Relaxed structures: Cu6InGa

In Cu6InGa, one Cu atom in 36 (site 1 of 2) was replaced by Li or Pd. All runs used one cell of 48 atoms, in which the atoms and the lattice relaxed.

Cu6InGa (P-6m2), relaxed in PBEsol:
{"group": "P-6m2", "cell": {"a": 5.29, "c": 4.239}, "sites": [["Cu", "3j", 0.5015, 0.003, 0], ["Cu", "3k", 0.3507, 0.1753, 0.5], ["Ga", "1d", "1/3", "2/3", 0.5], ["In", "1a", 0, 0, 0]]}

Li substituting for Cu (site 1 of 2) in Cu6InGa (P-6m2), 1 in 36, relaxed in r2SCAN:
{"group": "Amm2", "cell": {"a": 8.53, "b": 15.919, "c": 9.214}, "sites": [["Cu", "2b", 0.5, 0, 0.8352], ["Cu", "4c", 0.2485, 0, 0.1557], ["Cu", "4d", 0, 0.084, 0.5815], ["Cu", "4d", 0, 0.0844, 0.0848], ["Cu", "4d", 0, 0.1672, 0.3349], ["Cu", "4d", 0, 0.2483, 0.5831], ["Cu", "4e", 0.5, 0.0832, 0.083], ["Cu", "4e", 0.5, 0.0844, 0.5809], ["Cu", "4e", 0.5, 0.1666, 0.3337], ["Cu", "4e", 0.5, 0.249, 0.5817], ["Cu", "8f", 0.2486, 0.1649, 0.6588], ["Cu", "8f", 0.25, 0.2452, 0.423], ["Cu", "8f", 0.25, 0.0878, 0.4192], ["Cu", "8f", 0.2517, 0.0797, 0.9214], ["Ga", "4c", 0.253, 0, 0.6644], ["Ga", "8f", 0.2494, 0.1679, 0.1673], ["In", "2a", 0, 0, 0.3329], ["In", "2b", 0.5, 0, 0.3323], ["In", "4d", 0, 0.1664, 0.8348], ["In", "4e", 0.5, 0.1672, 0.8322], ["Li", "2a", 0, 0, 0.8392]]}

Li substituting for Cu (site 1 of 2) in Cu6InGa (P-6m2), 1 in 36, relaxed in PBEsol:
{"group": "Amm2", "cell": {"a": 8.485, "b": 15.856, "c": 9.178}, "sites": [["Cu", "2b", 0.5, 0, 0.8353], ["Cu", "4c", 0.2486, 0, 0.156], ["Cu", "4d", 0, 0.084, 0.5815], ["Cu", "4d", 0, 0.0842, 0.0847], ["Cu", "4d", 0, 0.1672, 0.335], ["Cu", "4d", 0, 0.2484, 0.583], ["Cu", "4e", 0.5, 0.0831, 0.0829], ["Cu", "4e", 0.5, 0.0844, 0.5809], ["Cu", "4e", 0.5, 0.1666, 0.3338], ["Cu", "4e", 0.5, 0.2489, 0.5817], ["Cu", "8f", 0.2487, 0.165, 0.6589], ["Cu", "8f", 0.2499, 0.2453, 0.4228], ["Cu", "8f", 0.25, 0.0877, 0.4192], ["Cu", "8f", 0.2516, 0.0797, 0.9213], ["Ga", "4c", 0.2527, 0, 0.6647], ["Ga", "8f", 0.2495, 0.1678, 0.1673], ["In", "2a", 0, 0, 0.333], ["In", "2b", 0.5, 0, 0.3323], ["In", "4d", 0, 0.1662, 0.8347], ["In", "4e", 0.5, 0.1672, 0.8322], ["Li", "2a", 0, 0, 0.8393]]}

Pd substituting for Cu (site 1 of 2) in Cu6InGa (P-6m2), 1 in 36, relaxed in r2SCAN:
{"group": "Amm2", "cell": {"a": 8.503, "b": 16.017, "c": 9.226}, "sites": [["Cu", "2b", 0.5, 0, 0.1652], ["Cu", "4c", 0.2497, 0, 0.8423], ["Cu", "4d", 0, 0.083, 0.915], ["Cu", "4d", 0, 0.0885, 0.4229], ["Cu", "4d", 0, 0.1666, 0.6653], ["Cu", "4d", 0, 0.249, 0.9162], ["Cu", "4e", 0.5, 0.0826, 0.9165], ["Cu", "4e", 0.5, 0.0842, 0.4168], ["Cu", "4e", 0.5, 0.1665, 0.6649], ["Cu", "4e", 0.5, 0.2493, 0.4173], ["Cu", "8f", 0.2501, 0.2449, 0.5775], ["Cu", "8f", 0.2501, 0.1658, 0.3424], ["Cu", "8f", 0.2507, 0.0879, 0.5804], ["Cu", "8f", 0.2531, 0.08, 0.076], ["Ga", "4c", 0.2508, 0, 0.3373], ["Ga", "8f", 0.2504, 0.1675, 0.8323], ["In", "2a", 0, 0, 0.6654], ["In", "2b", 0.5, 0, 0.666], ["In", "4d", 0, 0.1679, 0.1664], ["In", "4e", 0.5, 0.1673, 0.1667], ["Pd", "2a", 0, 0, 0.1741]]}

Pd substituting for Cu (site 1 of 2) in Cu6InGa (P-6m2), 1 in 36, relaxed in PBEsol:
{"group": "Amm2", "cell": {"a": 8.463, "b": 15.947, "c": 9.188}, "sites": [["Cu", "2b", 0.5, 0, 0.1649], ["Cu", "4c", 0.2497, 0, 0.8421], ["Cu", "4d", 0, 0.0829, 0.9154], ["Cu", "4d", 0, 0.0883, 0.4227], ["Cu", "4d", 0, 0.1666, 0.6653], ["Cu", "4d", 0, 0.249, 0.9163], ["Cu", "4e", 0.5, 0.0826, 0.9166], ["Cu", "4e", 0.5, 0.0842, 0.4168], ["Cu", "4e", 0.5, 0.1665, 0.6648], ["Cu", "4e", 0.5, 0.2492, 0.4174], ["Cu", "8f", 0.2501, 0.245, 0.5777], ["Cu", "8f", 0.2501, 0.166, 0.3421], ["Cu", "8f", 0.2507, 0.0878, 0.5802], ["Cu", "8f", 0.2529, 0.0801, 0.0762], ["Ga", "4c", 0.2508, 0, 0.3367], ["Ga", "8f", 0.2504, 0.1673, 0.8324], ["In", "2a", 0, 0, 0.6656], ["In", "2b", 0.5, 0, 0.6662], ["In", "4d", 0, 0.1679, 0.1665], ["In", "4e", 0.5, 0.1672, 0.1667], ["Pd", "2a", 0, 0, 0.1739]]}
